Fe2GeSi (P21)

The starting structure is that of FeSi (P2_13), with half of the Si replaced by Ge in one ordered arrangement.

PBEsol: plane-wave DFT (GPAW), gave the structure
MACE-MPA-0: machine-learned potential, relaxed for itself

Computing times, on virtual CPUs of a shared server
Method | k-points | One run
PBEsol (GPAW) | 8×9×9 | 5.7 min on 8 CPUs
MACE-MPA-0 | n/a | under 1 s on 1 CPU
One run is the wall time to compute the 8-atom cell from scratch, at fixed geometry with those k-points, plus any analysis of its bands, orbitals and charges, which differs between methods.

The density of states is a broadened average over interpolated bands, and can be 20% or more from the value at the Fermi level itself. The spins were started parallel, and another order may lie lower.

The crystal is monoclinic (P21). Its primitive cell in POSCAR format:
Fe2GeSi
1.0
4.5306 0 0.0245
0 4.5235 0
0.0244 0 4.5245
Si Fe Ge
2 4 2
Direct
0.9107 0.3425 0.3448
0.0893 0.8425 0.6552
0.6166 0.6385 0.6344
0.3834 0.1385 0.3656
0.1079 0.3631 0.8581
0.8921 0.8631 0.1419
0.4047 0.6559 0.1584
0.5953 0.1559 0.8416

Formation energy (eV/atom): PBEsol gives −0.379, MACE-MPA-0 gives −0.282
Spin moment per atom (μB): PBEsol gives 0.47
Volume per atom (Å³): PBEsol gives 11.59, MACE-MPA-0 gives 11.72
Bulk modulus (GPa): MACE-MPA-0 gives 155
Density of states at E_F (states/eV per atom): PBEsol gives 0.90

It has no band gap in PBEsol, and the states at the Fermi level are mainly Fe d.

At 0 K, MACE-MPA-0 finds no imaginary vibration in a supercell of 64 atoms.